Relaxed structures: AgCu4Al5

Films of AgCu4Al5 with (010) faces were cut to different thicknesses. Each has the bulk's composition, and bare surfaces. Indices refer to the conventional cell of the ordered crystal (Cm). The in-plane lattice was held at the bulk's, and all atoms relaxed.

The (010) surface of AgCu4Al5 (Cm), 4.1 Å film, relaxed in PBEsol:
20
Lattice="10.0456 -0.002 0 -0.028 6.9512 0 0 0 15.0489" pbc="T T F"
Ag 2.446 3.769 6.193
Al 9.946 3.493 6.386
Al 1.085 6.13 6.401
Al 8.709 0.835 6.502
Cu 6.076 1.057 6.527
Cu 4.108 5.899 6.51
Al 3.569 1.393 6.611
Cu 5.06 3.472 6.566
Al 6.569 5.521 6.625
Cu 7.543 3.177 6.672
Al 1.56 2.046 8.424
Al 8.578 4.867 8.438
Cu 2.506 6.654 8.377
Cu 9.145 2.422 8.539
Al 3.672 4.312 8.547
Cu 1.039 4.534 8.522
Cu 0.024 6.948 8.483
Al 6.122 2.653 8.648
Al 4.938 0.018 8.663
Ag 7.482 0.293 8.856

The (010) surface of AgCu4Al5 (Cm), 6.1 Å film, relaxed in PBEsol:
30
Lattice="10.0456 -0.002 0 -0.028 6.9512 0 0 0 17.0978" pbc="T T F"
Al 8.859 0.853 6.394
Ag 2.412 3.763 6.384
Cu 6.081 1.041 6.514
Cu 5.04 3.454 6.511
Al 9.936 3.527 6.489
Cu 3.977 5.918 6.534
Al 1.238 6.248 6.452
Cu 7.542 3.149 6.616
Al 6.502 5.441 6.572
Al 3.551 1.434 6.69
Cu 0.056 0.009 8.549
Ag 7.517 0.041 8.549
Al 1.455 2.151 8.549
Cu 8.975 2.248 8.549
Al 6.126 2.555 8.549
Al 3.821 4.397 8.549
Cu 1.043 4.707 8.549
Al 8.516 4.689 8.549
Cu 2.53 6.865 8.549
Al 4.969 6.921 8.549
Al 3.551 1.434 10.408
Cu 7.542 3.149 10.482
Al 6.502 5.441 10.526
Cu 6.081 1.041 10.584
Cu 5.04 3.454 10.587
Al 9.936 3.527 10.608
Cu 3.977 5.918 10.564
Al 1.238 6.248 10.646
Al 8.859 0.853 10.704
Ag 2.412 3.763 10.714

The (010) surface of AgCu4Al5 (Cm), 8.2 Å film, relaxed in PBEsol:
40
Lattice="10.0456 -0.002 0 -0.028 6.9512 0 0 0 19.1466" pbc="T T F"
Al 8.782 0.876 6.427
Al 9.917 3.553 6.411
Ag 2.415 3.742 6.383
Al 1.288 6.257 6.438
Cu 6.082 1.041 6.538
Cu 5.066 3.435 6.495
Cu 3.999 5.919 6.531
Al 3.548 1.389 6.573
Cu 7.555 3.171 6.582
Al 6.517 5.48 6.556
Al 1.469 2.08 8.409
Cu 0.035 0 8.503
Al 3.916 4.366 8.485
Cu 1 4.655 8.512
Al 8.483 4.733 8.513
Al 4.965 0.036 8.596
Cu 8.961 2.302 8.585
Al 6.198 2.633 8.559
Cu 2.535 6.801 8.595
Ag 7.473 0.072 8.67
Ag 2.436 3.549 10.477
Cu 6.037 1.178 10.635
Al 3.474 1.258 10.633
Cu 7.571 3.324 10.552
Cu 5.044 3.475 10.644
Al 9.974 3.51 10.551
Cu 3.924 5.779 10.562
Al 1.161 6.109 10.588
Al 8.953 0.89 10.662
Al 6.477 5.555 10.737
Al 1.508 2.006 12.591
Cu 9.036 2.442 12.616
Cu 1.045 4.518 12.608
Al 8.557 4.864 12.574
Cu 2.519 6.648 12.564
Al 4.908 0.078 12.735
Al 6.325 2.78 12.709
Al 3.745 4.353 12.72
Cu 0.029 6.912 12.651
Ag 7.452 0.265 12.763
